Relaxed structures: Cd4SSe2Te

In Cd4SSe2Te, a fraction x of the Cd atoms was replaced by Zn. Every composition used one cell of 8 atoms with 4 of these sites, and the atoms and the lattice relaxed.

Cd4SSe2Te (Amm2), relaxed in BEEF-vdW (VASP):
{"group": "Amm2", "cell": {"a": 4.451, "b": 8.904, "c": 12.574}, "sites": [["Cd", "2a", 0, 0, 0.5101], ["Cd", "2a", 0, 0, 0.9928], ["Cd", "4e", 0.5, 0.2334, 0.7489], ["S", "2b", 0.5, 0, 0.8758], ["Se", "4d", 0, 0.2467, 0.1252], ["Te", "2b", 0.5, 0, 0.3731]]}

ZnCd3SSe2Te (Amm2), relaxed in r2SCAN (our DFT code):
{"group": "Amm2", "cell": {"a": 4.259, "b": 8.609, "c": 12.14}, "sites": [["Cd", "2a", 0, 0, 0.514], ["Cd", "4e", 0.5, 0.2314, 0.7487], ["S", "2b", 0.5, 0, 0.886], ["Se", "4d", 0, 0.2339, 0.1187], ["Te", "2b", 0.5, 0, 0.3726], ["Zn", "2a", 0, 0, 0.9926]]}

Zn2Cd2SSe2Te (Amm2), relaxed in BEEF-vdW (VASP):
{"group": "Amm2", "cell": {"a": 4.259, "b": 8.522, "c": 12.232}, "sites": [["Cd", "4e", 0.5, 0.2333, 0.7488], ["S", "2b", 0.5, 0, 0.8886], ["Se", "4d", 0, 0.2483, 0.1138], ["Te", "2b", 0.5, 0, 0.3836], ["Zn", "2a", 0, 0, 0.5094], ["Zn", "2a", 0, 0, 0.9931]]}

Zn2Cd2SSe2Te (Amm2), relaxed in LDA (CP2K):
{"group": "Amm2", "cell": {"a": 4.12, "b": 8.238, "c": 11.832}, "sites": [["Cd", "4e", 0.5, 0.2319, 0.7483], ["S", "2b", 0.5, 0, 0.8902], ["Se", "4d", 0, 0.248, 0.1136], ["Te", "2b", 0.5, 0, 0.3831], ["Zn", "2a", 0, 0, 0.5095], ["Zn", "2a", 0, 0, 0.9935]]}

Zn4SSe2Te (Amm2), relaxed in BEEF-vdW (VASP):
{"group": "Amm2", "cell": {"a": 4.117, "b": 8.235, "c": 11.637}, "sites": [["S", "2b", 0.5, 0, 0.8738], ["Se", "4d", 0, 0.2472, 0.1252], ["Te", "2b", 0.5, 0, 0.3748], ["Zn", "2a", 0, 0, 0.5117], ["Zn", "2a", 0, 0, 0.991], ["Zn", "4e", 0.5, 0.2343, 0.7491]]}
